Relaxed structures: NpAsSe

In NpAsSe, every Se atom was replaced by S or Te. Each began in the structure of NpAsSe, and the atoms and the lattice relaxed within its symmetry.

NpAsSe (P4/nmm), spin-polarized, relaxed in LDA (our DFT code):
{"group": "P4/nmm", "origin": 2, "cell": {"a": 3.886, "c": 8.09}, "sites": [["As", "2a", 0.25, 0.75, 0], ["Np", "2c", 0.25, 0.25, 0.7209], ["Se", "2c", 0.25, 0.25, 0.3616]]}

NpAsSe (P4/nmm), spin-polarized, relaxed in OFR2 (VASP):
{"group": "P4/nmm", "origin": 2, "cell": {"a": 3.942, "c": 8.466}, "sites": [["As", "2a", 0.25, 0.75, 0], ["Np", "2c", 0.25, 0.25, 0.7279], ["Se", "2c", 0.25, 0.25, 0.368]]}

NpAsSe (P4/nmm), spin-polarized, relaxed in r2SCAN (our DFT code):
{"group": "P4/nmm", "origin": 2, "cell": {"a": 3.993, "c": 8.716}, "sites": [["As", "2a", 0.25, 0.75, 0], ["Np", "2c", 0.25, 0.25, 0.7271], ["Se", "2c", 0.25, 0.25, 0.3697]]}

NpAsS (P4/nmm), spin-polarized, relaxed in OFR2 (VASP):
{"group": "P4/nmm", "origin": 2, "cell": {"a": 3.847, "c": 8.2}, "sites": [["As", "2a", 0.25, 0.75, 0], ["Np", "2c", 0.25, 0.25, 0.7131], ["S", "2c", 0.25, 0.25, 0.3665]]}

NpAsTe (P4/nmm), spin-polarized, relaxed in PBEsol (VASP):
{"group": "P4/nmm", "origin": 2, "cell": {"a": 4.049, "c": 8.688}, "sites": [["As", "2a", 0.25, 0.75, 0], ["Np", "2c", 0.25, 0.25, 0.7498], ["Te", "2c", 0.25, 0.25, 0.3712]]}

NpAsTe (P4/nmm), spin-polarized, relaxed in LDA (our DFT code):
{"group": "P4/nmm", "origin": 2, "cell": {"a": 4.039, "c": 8.54}, "sites": [["As", "2a", 0.25, 0.75, 0], ["Np", "2c", 0.25, 0.25, 0.7487], ["Te", "2c", 0.25, 0.25, 0.369]]}

NpAsTe (P4/nmm), spin-polarized, relaxed in OFR2 (VASP):
{"group": "P4/nmm", "origin": 2, "cell": {"a": 4.1, "c": 8.749}, "sites": [["As", "2a", 0.25, 0.75, 0], ["Np", "2c", 0.25, 0.25, 0.7502], ["Te", "2c", 0.25, 0.25, 0.3713]]}
